Crystal record: KGeI3 (Pm-3m)

KGeI3 was built from CsGeBr3 (Pm-3m) by replacing Br by I, then replacing Cs by K.

How was it computed?
VASP relaxed the cell in r2SCAN, with PBE PAW potentials (K_sv, Ge_d, I), a 500 eV cutoff, Gaussian smearing of 0.02 eV. That geometry also served for the hybrid HSE06@PBE (GPAW). A copy was also relaxed with PBEsol (Quantum ESPRESSO) and the machine-learned potential PET-MAD-S 1.6.

Computing times, on virtual CPUs of a shared Intel Xeon server
Method | k-points | One run
r2SCAN (VASP) | 4×4×4 | not given
r2SCAN (GPAW) | 4×4×4 | 87 s on 2 CPUs
PBEsol (Quantum ESPRESSO) | 4×4×4 | not given
r2SCAN+D3(BJ) (GPAW) | 4×4×4 | 68 s on 2 CPUs
HSE06@PBE (GPAW) | 3×3×3 | 44 s on 2 CPUs
PET-MAD-S 1.6 | n/a | under 1 s on 1 CPU
One run is the wall time to compute the 5-atom cell from scratch, at fixed geometry with those k-points, plus any analysis of its bands, orbitals and charges, which differs between methods.

A machine-learned potential finds that this structure, once disturbed, distorts and gains at least 60 meV per atom. Spin-orbit coupling is left out of the properties listed below, though the crystal holds I. The formation energy's elemental references include the I2 molecule.

Where are the atoms?
The crystal is cubic, Pm-3m (No. 221), with a = 5.910 Å. Its sites are Ge 1b (1/2, 1/2, 1/2); I 3c (0, 1/2, 1/2); K 1a (0, 0, 0). Ge has 6 I at 2.96 Å.

What is known of its stability?
At 0 K, PBEsol finds it unstable, with imaginary vibration at the zone centre (down to 83i cm⁻¹).

What does the calculation predict?
Property | Method and value
Band gap (eV) | r2SCAN gives 0.52, HSE06@PBE gives 0.79, PBEsol gives 0.26
Formation energy (eV/atom) | r2SCAN gives −0.930, PBEsol gives −0.917, PET-MAD-S 1.6 gives −0.956
Volume per atom (Å³) | r2SCAN gives 41.29, PBEsol gives 39.75, PET-MAD-S 1.6 gives 40.95
Bulk modulus (GPa) | PBEsol gives 21, PET-MAD-S 1.6 gives 19
Harmonic-mean electron mass (m_e) | r2SCAN gives 0.089
Harmonic-mean hole mass (m_e) | r2SCAN gives 0.05

In r2SCAN the gap is direct; the valence edge is mainly I p and Ge s; the conduction edge is mainly Ge p.